Relaxed structures from a DFT study of Ge on Nb's site in Nb2O5 (C2/c)

They can include metastable forms and reference structures, such as a clean host or a free molecule. Learned potentials proposed many of the starting structures, and made any amorphous part.

A periodic cell (GeNb19O50, net moment 1 μB), relaxed in DD-RSH-CAM:
70
Lattice="6.3972 -7.3394 0.0298 -7.8231 -2.4465 5.3619 -4.9713 -7.3394 -5.4214" pbc="T T T"
Nb -0.592 -13.519 -4.073
Nb -3.509 -11.047 -4.079
O -5.229 -6.709 -4.03
Ge -3.453 -6.194 -3.816
O -1.694 -14.999 -3.397
O -1.75 -10.095 -3.384
O 2.234 -12.012 -2.814
O -4.232 -9.538 -2.802
O -0.757 -12.478 -2.625
O -7.161 -10.043 -2.635
O -0.758 -7.58 -2.591
O -3.257 -11.903 -2.058
O -3.258 -6.993 -2.102
O 3.152 -9.469 -2.011
Nb -4.197 -13.4 -1.363
Nb -1.422 -10.99 -1.4
Nb 2.182 -11.015 -1.353
O 0.372 -10.406 -1.363
Nb -4.233 -8.551 -1.356
Nb -7.835 -8.548 -1.428
O -6.044 -7.936 -1.378
Nb -1.409 -6.07 -1.384
O -6.026 -12.894 -1.321
Nb 2.187 -6.08 -1.296
O 0.376 -5.467 -1.346
O -2.524 -14.388 -0.681
O -8.84 -11.897 -0.713
O -2.449 -9.463 -0.713
O -2.438 -4.566 -0.7
O 3.981 -7.005 -0.643
O -4.919 -15.062 -0.07
O -4.934 -10.039 -0.119
O 1.487 -7.58 -0.089
O -4.919 -5.144 -0.119
O 1.47 -2.674 -0.089
O -7.868 -9.517 0.047
O -7.868 -14.427 0.06
O -1.509 -12 0.057
O -1.498 -7.082 0.059
O -1.475 -2.186 0.08
O -3.982 -12.564 0.665
O -10.369 -10.055 0.67
O -3.965 -7.645 0.665
O 2.437 -5.197 0.679
O -3.952 -2.762 0.651
O -6.785 -11.596 1.311
Nb -8.62 -10.992 1.286
Nb -4.988 -11.035 1.345
O -0.352 -9.162 1.331
Nb -2.168 -8.59 1.32
O -6.775 -6.723 1.304
Nb -8.6 -6.164 1.28
O -0.364 -4.29 1.338
Nb -2.163 -3.697 1.312
Nb 1.463 -8.583 1.372
Nb -4.965 -6.129 1.352
O -3.157 -10.106 1.993
O -9.587 -7.707 1.963
O -3.152 -5.205 2.004
O -5.616 -9.532 2.604
O 0.769 -7.078 2.61
O -5.633 -4.632 2.609
O -8.607 -5.173 2.745
O -2.192 -7.581 2.77
O -4.672 -2.115 3.346
O -4.655 -7.007 3.363
Nb -2.887 -10.99 4.002
O -1.09 -10.384 4.006
Nb -2.886 -6.08 4.026
Nb -5.686 -3.6 4.061

A periodic cell (GeNb19O50, atomic moments summing to 0.8 μB), relaxed in r2SCAN:
70
Lattice="6.3972 -7.3394 0.0298 -7.8231 -2.4465 5.3619 -4.9713 -7.3394 -5.4214" pbc="T T T"
Nb -3.527 -11.075 -4.093
Nb -0.568 -13.547 -4.049
O -5.188 -6.83 -4.037
Ge -3.445 -6.184 -3.843
O -1.702 -15.04 -3.409
O -1.762 -10.13 -3.393
O 2.184 -11.991 -2.923
O -4.283 -9.517 -2.898
O -0.704 -12.502 -2.537
O -7.104 -10.074 -2.545
O -0.707 -7.599 -2.506
O -3.249 -6.95 -2.104
O -3.252 -11.877 -2.036
O 3.154 -9.429 -2.008
Nb -4.221 -13.402 -1.369
Nb -1.406 -10.976 -1.376
Nb 2.157 -11.005 -1.388
O 0.37 -10.257 -1.364
Nb -7.801 -8.537 -1.411
Nb -4.246 -8.536 -1.383
O -6.037 -7.786 -1.382
Nb -1.392 -6.055 -1.355
O -6.033 -12.75 -1.315
Nb 2.162 -6.066 -1.318
O 0.374 -5.32 -1.343
O -2.52 -14.367 -0.682
O -8.859 -11.855 -0.721
O -2.453 -9.422 -0.722
O 3.971 -6.969 -0.652
O -2.451 -4.526 -0.711
O -4.986 -10.058 -0.215
O 1.431 -7.606 -0.181
O -4.974 -5.166 -0.213
O 1.418 -2.699 -0.173
O -4.96 -15.085 -0.145
O -1.459 -11.981 0.149
O -7.813 -9.492 0.137
O -7.809 -14.408 0.152
O -1.45 -7.06 0.157
O -1.423 -2.163 0.173
O -3.971 -12.599 0.681
O -10.38 -10.072 0.669
O -3.957 -7.68 0.669
O 2.46 -5.245 0.694
O -3.944 -2.804 0.65
O -6.798 -11.735 1.31
Nb -8.614 -10.998 1.305
Nb -5.013 -11.049 1.318
O -0.352 -9.308 1.329
Nb -2.152 -8.609 1.344
Nb 1.446 -8.6 1.348
O -6.773 -6.868 1.302
Nb -8.575 -6.175 1.309
Nb -4.987 -6.141 1.328
O -0.364 -4.44 1.345
Nb -2.144 -3.719 1.332
O -3.172 -10.145 1.984
O -9.587 -7.735 1.961
O -3.165 -5.245 1.998
O -5.674 -9.508 2.51
O 0.715 -7.07 2.532
O -5.688 -4.608 2.522
O -8.552 -5.19 2.838
O -2.143 -7.601 2.863
O -4.654 -6.972 3.368
O -4.653 -2.077 3.354
Nb -2.872 -10.978 4.023
O -1.098 -10.234 4.003
Nb -2.877 -6.062 4.047
Nb -5.711 -3.58 4.041
